Relaxed structures: Mg2Mo3O8

In Mg2Mo3O8, every Mo atom was replaced by V, Mn or W. Each began in the structure of Mg2Mo3O8, and the atoms and the lattice relaxed within its symmetry.

Mg2Mo3O8 (P63mc), relaxed in vdW-DF3-opt2 (Quantum ESPRESSO) (doubtful: the cells may differ in a second way, such as a distortion that only some of them made, so their differences needn't come from the stated change):
{"group": "P6_3mc", "cell": {"a": 5.768, "c": 10.34}, "sites": [["Mg", "2b", "1/3", "2/3", 0.0198], ["Mg", "2b", "1/3", "2/3", 0.4151], ["Mo", "6c", 0.1823, 0.3645, 0.6997], ["O", "2a", 0, 0, 0.1026], ["O", "2b", "1/3", "2/3", 0.8364], ["O", "6c", 0.0332, 0.5166, 0.5685], ["O", "6c", 0.1687, 0.3374, 0.2931]]}

Mg2Mo3O8 (P63mc), relaxed in HISS (our DFT code) (doubtful: the cells may differ in a second way, such as a distortion that only some of them made, so their differences needn't come from the stated change):
{"group": "P6_3mc", "cell": {"a": 5.702, "c": 10.335}, "sites": [["Mg", "2b", "1/3", "2/3", 0.0184], ["Mg", "2b", "1/3", "2/3", 0.4123], ["Mo", "6c", 0.1831, 0.3663, 0.6996], ["O", "2a", 0, 0, 0.105], ["O", "2b", "1/3", "2/3", 0.8361], ["O", "6c", 0.0332, 0.5166, 0.571], ["O", "6c", 0.1684, 0.3369, 0.2914]]}

Mg2V3O8 (P63mc), spin-polarized, unstable to distortion according to a learned potential, relaxed in r2SCAN (our DFT code) (doubtful: the cells may differ in a second way, such as a distortion that only some of them made, so their differences needn't come from the stated change):
{"group": "P6_3mc", "cell": {"a": 5.727, "c": 9.467}, "sites": [["Mg", "2b", "1/3", "2/3", 0.011], ["Mg", "2b", "1/3", "2/3", 0.4268], ["O", "2a", 0, 0, 0.0771], ["O", "2b", "1/3", "2/3", 0.8038], ["O", "6c", 0.0328, 0.5164, 0.5811], ["O", "6c", 0.1631, 0.3261, 0.3014], ["V", "6c", 0.1564, 0.3128, 0.6971]]}

Mg2V3O8 (P63mc), spin-polarized, unstable to distortion according to a learned potential, relaxed in PBEsol (our DFT code) (doubtful: the cells may differ in a second way, such as a distortion that only some of them made, so their differences needn't come from the stated change):
{"group": "P6_3mc", "cell": {"a": 5.688, "c": 9.524}, "sites": [["Mg", "2b", "1/3", "2/3", 0.0083], ["Mg", "2b", "1/3", "2/3", 0.4278], ["O", "2a", 0, 0, 0.075], ["O", "2b", "1/3", "2/3", 0.8021], ["O", "6c", 0.0325, 0.5163, 0.5822], ["O", "6c", 0.1625, 0.3251, 0.3026], ["V", "6c", 0.1553, 0.3106, 0.6967]]}

Mg2V3O8 (P63mc), spin-polarized, unstable to distortion according to a learned potential, relaxed in HSE06 (our DFT code) (doubtful: the cells may differ in a second way, such as a distortion that only some of them made, so their differences needn't come from the stated change):
{"group": "P6_3mc", "cell": {"a": 5.795, "c": 9.379}, "sites": [["Mg", "2b", "1/3", "2/3", 0.0203], ["Mg", "2b", "1/3", "2/3", 0.4225], ["O", "2a", 0, 0, 0.0888], ["O", "2b", "1/3", "2/3", 0.8096], ["O", "6c", 0.0365, 0.5182, 0.5797], ["O", "6c", 0.1636, 0.3273, 0.2938], ["V", "6c", 0.162, 0.324, 0.6986]]}

Mg2V3O8 (P63mc), spin-polarized, unstable to distortion according to a learned potential, relaxed in HISS (our DFT code) (doubtful: the cells may differ in a second way, such as a distortion that only some of them made, so their differences needn't come from the stated change):
{"group": "P6_3mc", "cell": {"a": 5.788, "c": 9.316}, "sites": [["Mg", "2b", "1/3", "2/3", 0.0215], ["Mg", "2b", "1/3", "2/3", 0.4213], ["O", "2a", 0, 0, 0.09], ["O", "2b", "1/3", "2/3", 0.8096], ["O", "6c", 0.0372, 0.5186, 0.58], ["O", "6c", 0.1634, 0.3269, 0.2931], ["V", "6c", 0.1623, 0.3246, 0.6986]]}

Mg2Mn3O8 (P63mc), spin-polarized, relaxed in HISS (our DFT code) (doubtful: the cells may differ in a second way, such as a distortion that only some of them made, so their differences needn't come from the stated change):
{"group": "P6_3mc", "cell": {"a": 5.69, "c": 9.261}, "sites": [["Mg", "2b", "1/3", "2/3", 0.0194], ["Mg", "2b", "1/3", "2/3", 0.4168], ["Mn", "6c", 0.1637, 0.3274, 0.6967], ["O", "2a", 0, 0, 0.0938], ["O", "2b", "1/3", "2/3", 0.8038], ["O", "6c", 0.0369, 0.5184, 0.581], ["O", "6c", 0.1583, 0.3167, 0.297]]}

Mg2W3O8 (P63mc), relaxed in r2SCAN (our DFT code) (doubtful: the cells may differ in a second way, such as a distortion that only some of them made, so their differences needn't come from the stated change):
{"group": "P6_3mc", "cell": {"a": 5.762, "c": 10.405}, "sites": [["Mg", "2b", "1/3", "2/3", 0.019], ["Mg", "2b", "1/3", "2/3", 0.4128], ["O", "2a", 0, 0, 0.1031], ["O", "2b", "1/3", "2/3", 0.8381], ["O", "6c", 0.0315, 0.5157, 0.5688], ["O", "6c", 0.1681, 0.3363, 0.2933], ["W", "6c", 0.183, 0.3659, 0.6995]]}

Mg2W3O8 (P63mc), relaxed in PBEsol (our DFT code) (doubtful: the cells may differ in a second way, such as a distortion that only some of them made, so their differences needn't come from the stated change):
{"group": "P6_3mc", "cell": {"a": 5.759, "c": 10.403}, "sites": [["Mg", "2b", "1/3", "2/3", 0.0187], ["Mg", "2b", "1/3", "2/3", 0.4133], ["O", "2a", 0, 0, 0.1034], ["O", "2b", "1/3", "2/3", 0.8369], ["O", "6c", 0.0321, 0.516, 0.569], ["O", "6c", 0.168, 0.336, 0.2932], ["W", "6c", 0.1826, 0.3651, 0.6995]]}

Mg2W3O8 (P63mc), relaxed in vdW-DF3-opt2 (Quantum ESPRESSO) (doubtful: the cells may differ in a second way, such as a distortion that only some of them made, so their differences needn't come from the stated change):
{"group": "P6_3mc", "cell": {"a": 5.792, "c": 10.396}, "sites": [["Mg", "2b", "1/3", "2/3", 0.0198], ["Mg", "2b", "1/3", "2/3", 0.4137], ["O", "2a", 0, 0, 0.1019], ["O", "2b", "1/3", "2/3", 0.838], ["O", "6c", 0.0317, 0.5159, 0.5678], ["O", "6c", 0.1683, 0.3366, 0.2941], ["W", "6c", 0.1825, 0.3651, 0.6995]]}

Mg2W3O8 (P63mc), relaxed in HSE06 (our DFT code) (doubtful: the cells may differ in a second way, such as a distortion that only some of them made, so their differences needn't come from the stated change):
{"group": "P6_3mc", "cell": {"a": 5.747, "c": 10.424}, "sites": [["Mg", "2b", "1/3", "2/3", 0.0182], ["Mg", "2b", "1/3", "2/3", 0.4116], ["O", "2a", 0, 0, 0.1042], ["O", "2b", "1/3", "2/3", 0.8373], ["O", "6c", 0.0315, 0.5157, 0.5701], ["O", "6c", 0.168, 0.3361, 0.2926], ["W", "6c", 0.1831, 0.3662, 0.6995]]}

Mg2W3O8 (P63mc), relaxed in HISS (our DFT code) (doubtful: the cells may differ in a second way, such as a distortion that only some of them made, so their differences needn't come from the stated change):
{"group": "P6_3mc", "cell": {"a": 5.727, "c": 10.412}, "sites": [["Mg", "2b", "1/3", "2/3", 0.0178], ["Mg", "2b", "1/3", "2/3", 0.411], ["O", "2a", 0, 0, 0.1049], ["O", "2b", "1/3", "2/3", 0.8375], ["O", "6c", 0.0315, 0.5157, 0.5706], ["O", "6c", 0.1681, 0.3362, 0.2921], ["W", "6c", 0.1834, 0.3668, 0.6995]]}

Mg2V3O8 (P63mc), held on the lattice of Mg2Mo3O8, spin-polarized, relaxed in r2SCAN (our DFT code) (doubtful: the cells may differ in a second way, such as a distortion that only some of them made, so their differences needn't come from the stated change):
{"group": "P6_3mc", "cell": {"a": 5.752, "c": 10.338}, "sites": [["Mg", "2b", "1/3", "2/3", 0.0147], ["Mg", "2b", "1/3", "2/3", 0.422], ["O", "2a", 0, 0, 0.106], ["O", "2b", "1/3", "2/3", 0.8138], ["O", "6c", 0.0359, 0.5179, 0.58], ["O", "6c", 0.1641, 0.3282, 0.2878], ["V", "6c", 0.169, 0.338, 0.6992]]}

Mg2V3O8 (P63mc), held on the lattice of Mg2Mo3O8, spin-polarized, relaxed in PBEsol (our DFT code) (doubtful: the cells may differ in a second way, such as a distortion that only some of them made, so their differences needn't come from the stated change):
{"group": "P6_3mc", "cell": {"a": 5.74, "c": 10.341}, "sites": [["Mg", "2b", "1/3", "2/3", 0.0154], ["Mg", "2b", "1/3", "2/3", 0.4218], ["O", "2a", 0, 0, 0.1063], ["O", "2b", "1/3", "2/3", 0.8147], ["O", "6c", 0.0371, 0.5186, 0.58], ["O", "6c", 0.1644, 0.3288, 0.2872], ["V", "6c", 0.1695, 0.3391, 0.6993]]}

Mg2V3O8 (P63mc), held on the lattice of Mg2Mo3O8, spin-polarized, relaxed in HSE06 (our DFT code) (doubtful: the cells may differ in a second way, such as a distortion that only some of them made, so their differences needn't come from the stated change):
{"group": "P6_3mc", "cell": {"a": 5.723, "c": 10.357}, "sites": [["Mg", "2b", "1/3", "2/3", 0.0122], ["Mg", "2b", "1/3", "2/3", 0.4294], ["O", "2a", 0, 0, 0.0985], ["O", "2b", "1/3", "2/3", 0.8047], ["O", "6c", 0.0335, 0.5168, 0.5837], ["O", "6c", 0.1639, 0.3277, 0.2887], ["V", "6c", 0.1627, 0.3254, 0.6986]]}

Mg2V3O8 (P63mc), held on the lattice of Mg2Mo3O8, spin-polarized, relaxed in HISS (our DFT code) (doubtful: the cells may differ in a second way, such as a distortion that only some of them made, so their differences needn't come from the stated change):
{"group": "P6_3mc", "cell": {"a": 5.702, "c": 10.338}, "sites": [["Mg", "2b", "1/3", "2/3", 0.0125], ["Mg", "2b", "1/3", "2/3", 0.4276], ["O", "2a", 0, 0, 0.0997], ["O", "2b", "1/3", "2/3", 0.8042], ["O", "6c", 0.0339, 0.5169, 0.5845], ["O", "6c", 0.1637, 0.3275, 0.2881], ["V", "6c", 0.163, 0.3259, 0.6986]]}
